Relaxed structures: Mg3ZnAl3Ge2

One point defect at a time was put into Mg3ZnAl3Ge2: Al vacancy; Zn-on-Al antisite; Mg interstitial. The perfect cell has 27 atoms. Its lattice was held, and the atoms relaxed.

Mg3ZnAl3Ge2 (P31m), relaxed in r2SCAN:
{"group": "P31m", "cell": {"a": 6.726, "c": 4.101}, "sites": [["Al", "3c", 0, 0.244, 0.4993], ["Ge", "2b", "1/3", "2/3", 0.5009], ["Mg", "3c", 0, 0.5912, 0.0004], ["Zn", "1a", 0, 0, 0.9992]]}

Mg3ZnAl3Ge2 (P31m), relaxed in PBEsol:
{"group": "P31m", "cell": {"a": 6.731, "c": 4.098}, "sites": [["Al", "3c", 0, 0.7557, 0.5005], ["Ge", "2b", "1/3", "2/3", 0.4994], ["Mg", "3c", 0, 0.4094, 0.9998], ["Zn", "1a", 0, 0, 0.0005]]}

A neutral Al vacancy in Mg3ZnAl3Ge2 (P31m), 27-atom cell, relaxed in r2SCAN:
26
Lattice="6.7258 0 4.1014 -3.3629 5.8247 4.1014 -3.3629 -5.8247 4.1014" pbc="T T T"
Al -1.608 0 2.004
Mg 2.874 0 3.984
Mg -1.387 -2.393 4.122
Zn 0.01 0 4.085
Mg -1.387 2.393 4.122
Ge -3.461 -1.909 6.138
Ge 3.362 -1.937 6.138
Ge -3.461 1.909 6.138
Ge 3.362 1.937 6.138
Al -2.509 -4.361 6.158
Ge 0.026 -3.827 6.178
Al 0.832 -1.397 6.16
Al -1.708 0 6.176
Al 0.832 1.397 6.16
Ge 0.026 3.827 6.178
Al -2.509 4.361 6.158
Mg 1.977 -3.489 8.18
Mg -1.408 -2.357 8.201
Zn -6.614 0 8.243
Zn -0.021 0 8.182
Mg 2.735 0 8.163
Mg -1.408 2.357 8.201
Mg 1.977 3.489 8.18
Mg -3.79 0 8.392
Al 0.726 -1.397 10.237
Al 0.726 1.397 10.237

A neutral Al vacancy in Mg3ZnAl3Ge2 (P31m), 27-atom cell, relaxed in PBEsol:
26
Lattice="6.7308 0 4.0983 -3.3654 5.8291 4.0983 -3.3654 -5.8291 4.0983" pbc="T T T"
Al -1.606 0 2.02
Mg 2.874 0 4.005
Mg -1.388 -2.399 4.122
Zn 0.018 0 4.085
Mg -1.388 2.399 4.122
Ge -3.468 -1.909 6.136
Ge 3.37 -1.932 6.137
Ge -3.468 1.909 6.136
Ge 3.37 1.932 6.137
Al -2.506 -4.362 6.155
Ge 0.051 -3.861 6.169
Al 0.833 -1.405 6.153
Al -1.703 0 6.153
Al 0.833 1.405 6.153
Ge 0.051 3.861 6.169
Al -2.506 4.362 6.155
Mg 1.982 -3.479 8.183
Mg -1.401 -2.37 8.185
Zn -6.638 0 8.237
Zn -0.036 0 8.174
Mg 2.731 0 8.162
Mg -1.401 2.37 8.185
Mg 1.982 3.479 8.183
Mg -3.814 0 8.343
Al 0.706 -1.396 10.233
Al 0.706 1.396 10.233

A neutral Zn-on-Al antisite in Mg3ZnAl3Ge2 (P31m), 27-atom cell, relaxed in r2SCAN:
27
Lattice="6.7258 0 4.1014 -3.3629 5.8247 4.1014 -3.3629 -5.8247 4.1014" pbc="T T T"
Zn 0.02 0 0.012
Al 0.834 -1.428 2.052
Al -1.63 0 2.052
Al 0.834 1.428 2.052
Mg -1.373 -2.387 4.102
Zn 0.01 0 4.101
Mg 2.783 0 4.071
Mg -1.373 2.387 4.102
Ge -3.378 -1.937 6.146
Ge 3.363 -1.942 6.149
Ge -3.378 1.937 6.146
Ge 3.363 1.942 6.149
Ge 0.004 -3.864 6.151
Al 0.823 -1.414 6.159
Al -1.648 0 6.154
Al 0.823 1.414 6.159
Ge 0.004 3.864 6.151
Mg 1.978 -3.458 8.194
Mg -1.382 -2.368 8.206
Mg -3.945 0 8.23
Zn -0.001 0 8.199
Mg 2.74 0 8.202
Mg -1.382 2.368 8.206
Mg 1.978 3.458 8.194
Al 0.798 -1.405 10.253
Zn -1.66 0 10.259
Al 0.798 1.405 10.253

A neutral Zn-on-Al antisite in Mg3ZnAl3Ge2 (P31m), 27-atom cell, relaxed in PBEsol:
27
Lattice="6.7308 0 4.0983 -3.3654 5.8291 4.0983 -3.3654 -5.8291 4.0983" pbc="T T T"
Zn 0.017 0 0.012
Al 0.837 -1.432 2.051
Al -1.635 0 2.054
Al 0.837 1.432 2.051
Mg -1.376 -2.391 4.099
Zn 0.012 0 4.099
Mg 2.791 0 4.069
Mg -1.376 2.391 4.099
Ge 0.009 -3.873 6.146
Ge -3.383 -1.939 6.142
Ge 3.366 -1.942 6.144
Al -1.654 0 6.145
Ge -3.383 1.939 6.142
Ge 3.366 1.942 6.144
Ge 0.009 3.873 6.146
Al 0.825 -1.421 6.155
Al 0.825 1.421 6.155
Mg 1.98 -3.459 8.187
Mg -1.384 -2.374 8.199
Mg -3.944 0 8.222
Zn -0.007 0 8.193
Mg 2.742 0 8.196
Mg -1.384 2.374 8.199
Mg 1.98 3.459 8.187
Al 0.795 -1.411 10.246
Al 0.795 1.411 10.246
Zn -1.66 0 10.253

A neutral Mg interstitial in Mg3ZnAl3Ge2 (P31m), 27-atom cell, relaxed in r2SCAN:
28
Lattice="6.7258 0 4.1014 -3.3629 5.8247 4.1014 -3.3629 -5.8247 4.1014" pbc="T T T"
Al 0.908 -1.395 2.134
Mg -1.344 -2.328 4.055
Mg 2.865 -0.03 4.126
Mg 0.061 0.227 4.108
Zn -2.36 1.02 4.086
Zn -3.199 5.7 4.077
Mg -0.957 3.007 4.209
Al -2.382 -4.419 5.981
Al 5.117 -0.181 6.028
Ge 0.114 -3.93 6.15
Ge 3.386 -2.103 6.066
Ge -3.263 -2.027 6.092
Al 0.808 -1.485 6.082
Ge 3.454 1.889 6.09
Al -1.624 -0.098 6.242
Ge -3.293 1.941 6.204
Al 0.939 1.444 6.343
Ge 0.169 3.921 6.333
Mg 2.514 -0.564 8.123
Mg 2.08 -3.61 8.172
Mg -1.278 -2.504 8.202
Zn -0.03 -0.066 8.219
Mg -3.833 0.105 8.208
Mg -1.325 2.352 8.203
Mg 2.194 3.339 8.233
Al 0.887 -1.499 10.232
Al 0.923 1.319 10.217
Al -1.53 -0.026 10.296

A neutral Mg interstitial in Mg3ZnAl3Ge2 (P31m), 27-atom cell, relaxed in PBEsol:
28
Lattice="6.7308 0 4.0983 -3.3654 5.8291 4.0983 -3.3654 -5.8291 4.0983" pbc="T T T"
Al 0.92 -1.384 2.173
Mg -1.343 -2.31 4.048
Mg 2.879 -0.039 4.121
Mg 0.074 0.291 4.107
Zn -2.363 1.002 4.076
Zn -3.173 5.682 4.066
Mg -1.04 3.054 4.214
Al -2.374 -4.417 5.941
Al 5.141 -0.181 6.001
Ge 3.395 -2.104 6.058
Ge -3.278 -2.036 6.087
Al 0.809 -1.479 6.058
Ge 3.456 1.869 6.068
Ge 0.117 -3.925 6.153
Al -1.627 -0.106 6.24
Ge -3.282 1.952 6.2
Ge 0.174 3.913 6.336
Al 0.938 1.439 6.385
Mg 2.497 -0.562 8.116
Mg 2.096 -3.615 8.16
Mg -1.321 -2.518 8.198
Zn -0.051 -0.086 8.222
Mg -3.804 0.109 8.205
Mg -1.324 2.342 8.204
Mg 2.206 3.333 8.229
Al 0.872 -1.519 10.204
Al 0.939 1.318 10.199
Al -1.532 -0.023 10.305
